Relaxed structures: La2AgBi

One point defect at a time was put into La2AgBi: La vacancy; Bi vacancy; La interstitial. The perfect cell has 32 atoms. Its lattice was held, and the atoms relaxed.

La2AgBi (P4/mmm), relaxed in r2SCAN:
{"group": "P4/mmm", "cell": {"a": 5.377, "c": 4.183}, "sites": [["Ag", "1a", 0, 0, 0], ["Bi", "1c", 0.5, 0.5, 0], ["La", "2e", 0, 0.5, 0.5]]}

La2AgBi (P4/mmm), relaxed in PBEsol:
{"group": "P4/mmm", "cell": {"a": 5.282, "c": 4.126}, "sites": [["Ag", "1a", 0, 0, 0], ["Bi", "1c", 0.5, 0.5, 0], ["La", "2e", 0, 0.5, 0.5]]}

A neutral La vacancy in La2AgBi (P4/mmm), 32-atom cell, relaxed in r2SCAN:
{"group": "Immm", "cell": {"a": 10.754, "b": 10.754, "c": 16.733}, "sites": [["Ag", "8m", 0.2404, 0.5, 0.3674], ["Ag", "8m", 0.247, 0, 0.3795], ["Bi", "8l", 0, 0.2445, 0.3765], ["Bi", "8l", 0, 0.2535, 0.1259], ["La", "2b", 0, 0.5, 0.5], ["La", "2c", 0, 0, 0.5], ["La", "2d", 0, 0.5, 0], ["La", "4i", 0, 0, 0.2399], ["La", "4j", 0, 0.5, 0.2532], ["La", "8k", 0.25, 0.25, 0.25], ["La", "8n", 0.2352, 0.2263, 0]]}

A neutral La vacancy in La2AgBi (P4/mmm), 32-atom cell, relaxed in PBEsol:
{"group": "Immm", "cell": {"a": 10.565, "b": 10.565, "c": 16.504}, "sites": [["Ag", "8m", 0.2421, 0.5, 0.3678], ["Ag", "8m", 0.247, 0, 0.3796], ["Bi", "8l", 0, 0.2458, 0.3764], ["Bi", "8l", 0, 0.2505, 0.1252], ["La", "2b", 0, 0.5, 0.5], ["La", "2c", 0, 0, 0.5], ["La", "2d", 0, 0.5, 0], ["La", "4i", 0, 0, 0.2428], ["La", "4j", 0, 0.5, 0.2517], ["La", "8k", 0.25, 0.25, 0.25], ["La", "8n", 0.2376, 0.2298, 0]]}

A neutral Bi vacancy in La2AgBi (P4/mmm), 32-atom cell, relaxed in r2SCAN:
{"group": "I4/mmm", "cell": {"a": 10.754, "c": 16.733}, "sites": [["Ag", "8f", 0.25, 0.25, 0.25], ["Ag", "8h", 0.2407, 0.2407, 0.5], ["Bi", "2a", 0, 0, 0], ["Bi", "4c", 0, 0.5, 0], ["Bi", "4d", 0, 0.5, 0.25], ["Bi", "4e", 0, 0, 0.2575], ["La", "16n", 0, 0.2475, 0.1253], ["La", "16n", 0, 0.2544, 0.3754]]}

A neutral Bi vacancy in La2AgBi (P4/mmm), 32-atom cell, relaxed in PBEsol:
{"group": "I4/mmm", "cell": {"a": 10.565, "c": 16.504}, "sites": [["Ag", "8f", 0.25, 0.25, 0.25], ["Ag", "8h", 0.2463, 0.2463, 0.5], ["Bi", "2a", 0, 0, 0], ["Bi", "4c", 0, 0.5, 0], ["Bi", "4d", 0, 0.5, 0.25], ["Bi", "4e", 0, 0, 0.2564], ["La", "16n", 0, 0.2483, 0.1257], ["La", "16n", 0, 0.2533, 0.376]]}

A neutral La interstitial in La2AgBi (P4/mmm), 32-atom cell, relaxed in r2SCAN:
{"group": "Immm", "cell": {"a": 10.754, "b": 10.754, "c": 16.733}, "sites": [["Ag", "8m", 0.2057, 0, 0.3462], ["Ag", "8m", 0.2383, 0.5, 0.3693], ["Bi", "8l", 0, 0.2488, 0.3703], ["Bi", "8l", 0, 0.2695, 0.1155], ["La", "2a", 0, 0, 0], ["La", "2b", 0, 0.5, 0.5], ["La", "2c", 0, 0, 0.5], ["La", "4f", 0.144, 0.5, 0], ["La", "4i", 0, 0, 0.2187], ["La", "4j", 0, 0.5, 0.2429], ["La", "8k", 0.25, 0.25, 0.25], ["La", "8n", 0.2422, 0.2751, 0.5]]}

A neutral La interstitial in La2AgBi (P4/mmm), 32-atom cell, relaxed in PBEsol:
{"group": "Immm", "cell": {"a": 10.565, "b": 10.565, "c": 16.504}, "sites": [["Ag", "8m", 0.2027, 0, 0.3477], ["Ag", "8m", 0.2345, 0.5, 0.3692], ["Bi", "8l", 0, 0.2472, 0.3696], ["Bi", "8l", 0, 0.2688, 0.1143], ["La", "2a", 0, 0, 0], ["La", "2b", 0, 0.5, 0.5], ["La", "2c", 0, 0, 0.5], ["La", "4f", 0.1434, 0.5, 0], ["La", "4i", 0, 0, 0.2178], ["La", "4j", 0, 0.5, 0.2418], ["La", "8k", 0.25, 0.25, 0.25], ["La", "8n", 0.2404, 0.2753, 0.5]]}
